Relaxed structures: In2ScGa2AlN6

A uniaxial stress strained In2ScGa2AlN6 along [001]. Positive strain is tensile. Indices refer to the conventional cell of the ordered crystal (Cm). The atoms and the rest of the lattice relaxed, so that the only stress is the imposed one.

In2ScGa2AlN6 (Cm), -0.5% uniaxial strain along [001], relaxed in PBEsol (Quantum ESPRESSO):
{"group": "Cm", "cell": {"a": 12.21, "b": 3.338, "c": 7.862, "beta": 104.45}, "sites": [["Al", "2a", 0.3837, 0, 0.2702], ["Ga", "2a", 0.2281, 0.5, 0.9455], ["Ga", "2a", 0.4428, 0, 0.8963], ["In", "2a", 0.056, 0, 0.6177], ["In", "2a", 0.1083, 0, 0.2151], ["N", "2a", 0.0959, 0.5, 0.0463], ["N", "2a", 0.1646, 0.5, 0.6922], ["N", "2a", 0.271, 0, 0.3954], ["N", "2a", 0.3197, 0, 0.0217], ["N", "2a", 0.4276, 0.5, 0.7608], ["N", "2a", 0.466, 0.5, 0.337], ["Sc", "2a", 0.2862, 0.5, 0.5518]]}

In2ScGa2AlN6 (Cm), +0.5% uniaxial strain along [001], relaxed in PBEsol (Quantum ESPRESSO):
{"group": "Cm", "cell": {"a": 12.179, "b": 3.329, "c": 7.941, "beta": 104.68}, "sites": [["Al", "2a", 0.3837, 0, 0.2702], ["Ga", "2a", 0.228, 0.5, 0.9454], ["Ga", "2a", 0.4426, 0, 0.8959], ["In", "2a", 0.0554, 0, 0.6171], ["In", "2a", 0.1082, 0, 0.2145], ["N", "2a", 0.0959, 0.5, 0.0461], ["N", "2a", 0.165, 0.5, 0.6935], ["N", "2a", 0.2712, 0, 0.3955], ["N", "2a", 0.3203, 0, 0.0225], ["N", "2a", 0.4273, 0.5, 0.76], ["N", "2a", 0.4668, 0.5, 0.3373], ["Sc", "2a", 0.2855, 0.5, 0.552]]}

In2ScGa2AlN6 (Cm), +1% uniaxial strain along [001], relaxed in PBEsol (Quantum ESPRESSO):
{"group": "Cm", "cell": {"a": 12.164, "b": 3.325, "c": 7.98, "beta": 104.8}, "sites": [["Al", "2a", 0.3837, 0, 0.2702], ["Ga", "2a", 0.2278, 0.5, 0.9454], ["Ga", "2a", 0.4425, 0, 0.8957], ["In", "2a", 0.0551, 0, 0.6168], ["In", "2a", 0.1082, 0, 0.2142], ["N", "2a", 0.096, 0.5, 0.046], ["N", "2a", 0.1651, 0.5, 0.6941], ["N", "2a", 0.2714, 0, 0.3955], ["N", "2a", 0.3206, 0, 0.0229], ["N", "2a", 0.4272, 0.5, 0.7597], ["N", "2a", 0.4672, 0.5, 0.3374], ["Sc", "2a", 0.2851, 0.5, 0.5521]]}

In2ScGa2AlN6 (Cm), +1% uniaxial strain along [001], other dimensions held, relaxed in PBEsol (Quantum ESPRESSO):
{"group": "Cm", "cell": {"a": 12.202, "b": 3.333, "c": 7.98, "beta": 104.7}, "sites": [["Al", "2a", 0.3837, 0, 0.2702], ["Ga", "2a", 0.2278, 0.5, 0.9453], ["Ga", "2a", 0.4426, 0, 0.8959], ["In", "2a", 0.0553, 0, 0.617], ["In", "2a", 0.1083, 0, 0.2144], ["N", "2a", 0.0959, 0.5, 0.0461], ["N", "2a", 0.165, 0.5, 0.6938], ["N", "2a", 0.2713, 0, 0.3955], ["N", "2a", 0.3205, 0, 0.0227], ["N", "2a", 0.4272, 0.5, 0.7597], ["N", "2a", 0.467, 0.5, 0.3373], ["Sc", "2a", 0.2853, 0.5, 0.5521]]}
